Relaxed structures: InN

Biaxial strain was applied to InN in the (10-10) plane. Positive strain is tensile. The atoms and the rest of the lattice relaxed, so that the only stress is the imposed one.

InN (P63mc), -1% biaxial strain in the (10-10) plane, relaxed in PBE (VASP):
{"group": "Cmc2_1", "cell": {"a": 3.547, "b": 6.259, "c": 5.733}, "sites": [["In", "4a", 0, 0.3342, 0.0004], ["N", "4a", 0, 0.3352, 0.6196]]}

InN (P63mc), -2% biaxial strain in the (10-10) plane, relaxed in PBE (VASP):
{"group": "Cmc2_1", "cell": {"a": 3.511, "b": 6.314, "c": 5.675}, "sites": [["In", "4a", 0, 0.3351, 0.0015], ["N", "4a", 0, 0.337, 0.6185]]}

InN (P63mc), -3% biaxial strain in the (10-10) plane, relaxed in PBE (VASP):
{"group": "Cmc2_1", "cell": {"a": 3.475, "b": 6.37, "c": 5.617}, "sites": [["In", "4a", 0, 0.3361, 0.0028], ["N", "4a", 0, 0.3388, 0.6172]]}

InN (P63mc), -3% biaxial strain in the (10-10) plane, other dimensions held, relaxed in PBE (VASP):
{"group": "Cmc2_1", "cell": {"a": 3.475, "b": 6.205, "c": 5.617}, "sites": [["In", "4a", 0, 0.3349, 0.0013], ["N", "4a", 0, 0.3365, 0.6187]]}
